Crystal record: Ca4ZnCuO6 (C2/m)

Ca4ZnCuO6 was built from Ba2CuO3 (Immm) by replacing 50% of the Cu by Co in an ordered pattern, then replacing Co by Zn, then replacing Ba by Ca.

How was it computed?
Structure relaxed by r2SCAN in our DFT code. Also run on that structure: the hybrid HSE06 (VASP). Relaxed separately: PBEsol (our DFT code).

Computing times, on virtual CPUs of a shared AMD EPYC server
Method | k-points | One run
r2SCAN (our DFT code) | 6×5×6 | 2.7 min on 1 CPU
PBEsol (our DFT code) | 6×5×6 | 89 s on 1 CPU
r2SCAN (our DFT code, second run) | 6×5×6 | 76 s on 1 CPU
HSE06 (VASP) | 3×3×3 | not given
PBEsol+DMFT (w2dynamics) | 8×8×8 | not given
One run is the wall time to compute the 12-atom cell from scratch, at fixed geometry with those k-points, plus any analysis of its bands, orbitals and charges, which differs between methods. DMFT's k-points and times are for primitive cells, which can have fewer atoms, and one run covers its bands and all the iterations of its loop.

Bulk Ca4ZnCuO6 was computed with parallel spins. At its relaxed geometry under PBEsol, the lower of two antiparallel starts ends within 15 meV per magnetic atom, so the true order is left open.

Where are the atoms?
{"space_group": "C2/m (No. 12)", "abc_angstrom": [4.986, 12.329, 4.985], "angles": [90, 99.07, 90], "sites": [["O", "4i", 0.2529, 0, 0.746], ["O", "4h", 0, 0.3387, 0.5], ["O", "4g", 0, 0.1627, 0], ["Zn", "2a", 0, 0, 0], ["Cu", "2d", 0, 0.5, 0.5], ["Ca", "4h", 0, 0.1516, 0.5], ["Ca", "4g", 0, 0.3488, 0]]}

What is known of its stability?
At 0 K, r2SCAN finds no imaginary vibration at the zone centre.

What does the calculation predict?
Property | Method and value
Band gap (eV) | r2SCAN gives 1.08, HSE06 gives 2.72, PBEsol gives 0.38
Formation energy (eV/atom) | r2SCAN gives −2.474, PBEsol gives −2.305
Spin moment per atom (μB) | r2SCAN gives 0.08, HSE06 gives 0.08, PBEsol gives 0.08
Volume per atom (Å³) | r2SCAN gives 12.61, PBEsol gives 12.43
Bulk modulus (GPa) | PBEsol gives 119
Shear modulus (GPa) | PBEsol gives 61

In r2SCAN the valence edge is mainly O p and Cu d; the conduction edge is mainly Cu d and O p. Dynamical mean-field theory (PBEsol+DMFT in w2dynamics; U = 9.4 eV and J = 0.98 eV on Cu d; a static U of 8 eV on O p) describes the paramagnet at 600 K. Such results depend on U and J, and a gap is typically 0.6 eV off. The paramagnet is an insulator, whose states are 40% Cu d just below the gap and 62% just above. It has a gap of about 2.0 eV and unscreened d moments of up to 0.8 μB.